Relaxed structures: BP

Films of BP with (10-10) faces were cut to different thicknesses. Each has the bulk's composition, and bare surfaces. The in-plane lattice was held at the bulk's, and all atoms relaxed.

The (10-10) surface of BP (P63mc), 8.3 Å film, relaxed in r2SCAN (VASP):
12
Lattice="3.1878 0 0 0 5.2899 0 0 0 19.4282" pbc="T T F"
P 1.594 3.348 6.481
B 1.594 5.14 6.827
P 0 0.714 7.371
B 0 2.672 7.376
P 0 3.327 9.248
B 0 0.008 9.268
P 1.594 0.682 10.18
B 1.594 2.652 10.16
B 1.594 0.027 12.052
P 1.594 3.359 12.058
B 0 2.495 12.601
P 0 0.703 12.947

The (10-10) surface of BP (P63mc), 11.0 Å film, relaxed in r2SCAN (VASP):
16
Lattice="3.1878 0 0 0 5.2899 0 0 0 22.1831" pbc="T T F"
P 1.594 3.344 6.482
B 1.594 5.135 6.821
P 0 0.709 7.367
B 0 2.669 7.377
P 0 3.319 9.245
B 0 -0.001 9.262
P 1.594 0.681 10.167
B 1.594 2.658 10.17
B 1.594 0.013 12.013
P 1.594 3.326 12.016
P 0 0.674 12.938
B 0 2.644 12.921
B 0 0.024 14.806
P 0 3.354 14.816
B 1.594 2.49 15.362
P 1.594 0.699 15.701

The (10-10) surface of BP (P63mc), 13.8 Å film, relaxed in r2SCAN (VASP):
20
Lattice="3.1878 0 0 0 5.2899 0 0 0 24.938" pbc="T T F"
P 1.594 3.341 6.478
B 1.594 5.132 6.817
P 0 0.706 7.363
B 0 2.666 7.373
P 0 3.316 9.241
B 0 5.286 9.258
P 1.594 0.678 10.163
B 1.594 2.658 10.168
B 1.594 0.007 12.007
P 1.594 3.32 12.012
P 0 0.675 12.926
B 0 2.652 12.931
B 0 0.013 14.77
P 0 3.323 14.775
P 1.594 0.671 15.697
B 1.594 2.641 15.68
B 1.594 0.022 17.565
P 1.594 3.351 17.575
B 0 2.487 18.121
P 0 0.696 18.46

The (10-10) surface of BP (P63mc), 16.5 Å film, relaxed in r2SCAN (VASP):
24
Lattice="3.1878 0 0 0 5.2899 0 0 0 27.693" pbc="T T F"
P 1.594 3.34 6.472
B 1.594 5.131 6.811
P 0 0.704 7.358
B 0 2.665 7.367
P 0 3.314 9.235
B 0 5.284 9.253
P 1.594 0.676 10.158
B 1.594 2.657 10.163
B 1.594 0.004 12.003
P 1.594 3.317 12.007
P 0 0.673 12.922
B 0 2.653 12.928
B 0 0.008 14.765
P 0 3.318 14.771
P 1.594 0.672 15.686
B 1.594 2.649 15.69
B 1.594 0.012 17.53
P 1.594 3.321 17.535
B 0 2.639 18.44
P 0 0.669 18.458
B 0 0.02 20.325
P 0 3.349 20.335
B 1.594 2.486 20.882
P 1.594 0.695 21.221
